Crystal record: PdCo2Pt3Ni2 (P4mm)

This crystal was built from FeCo2Pt3Ni2 (P4mm; itself made from NiPt by substitution) by replacing Fe by Pd.

The geometry is from PBEsol (GPAW, 650 eV cutoff) under symmetry constraints. Single-point runs followed with r2SCAN (VASP). Values from the machine-learned potential MACE-MPA-0 and RPBE (VASP) follow a separate relaxation.

Computing times, on virtual CPUs of a shared server
Method | k-points | One run
PBEsol (GPAW) | 14×14×3 | 5.4 min on 8 CPUs
RPBE (VASP) | 14×14×3 | not given
r2SCAN (VASP) | 14×14×3 | not given
MACE-MPA-0 | n/a | under 1 s on 1 CPU
One run is the wall time to compute the 8-atom cell from scratch, at fixed geometry with those k-points, plus any analysis of its bands, orbitals and charges, which differs between methods.

The density of states is a broadened average over interpolated bands, and can be 20% or more from the value at the Fermi level itself. The spins were started parallel, and another order may lie lower.

Property | PBEsol | MACE-MPA-0 | r2SCAN | RPBE
Formation energy (eV/atom) | −0.044 | −0.056 | n/a | −0.075
Spin moment per atom (μB) | 0.82 | n/a | 0.90 | 0.85
Volume per atom (Å³) | 12.88 | 13.44 | n/a | 13.74
Bulk modulus (GPa) | n/a | 213 | n/a | n/a
Density of states at E_F (states/eV per atom) | 1.26 | n/a | 0.94 | 1.30

It has no band gap in PBEsol, and the states at the Fermi level are mainly Ni d, Co d and Pt d.

At 0 K, MACE-MPA-0 finds no imaginary vibration at the zone centre.

The crystal is tetragonal, P4mm (No. 99), with a = 2.663 Å, c = 14.527 Å. Its sites are Pd 1a (0, 0, 0.4996); Co 1b (1/2, 1/2, 0.6231), 1b (1/2, 1/2, 0.8763); Ni 1b (1/2, 1/2, 0.1266), 1b (1/2, 1/2, 0.3741); Pt 1a (0, 0, 0.0002), 1a (0, 0, 0.2510), 1a (0, 0, 0.7490).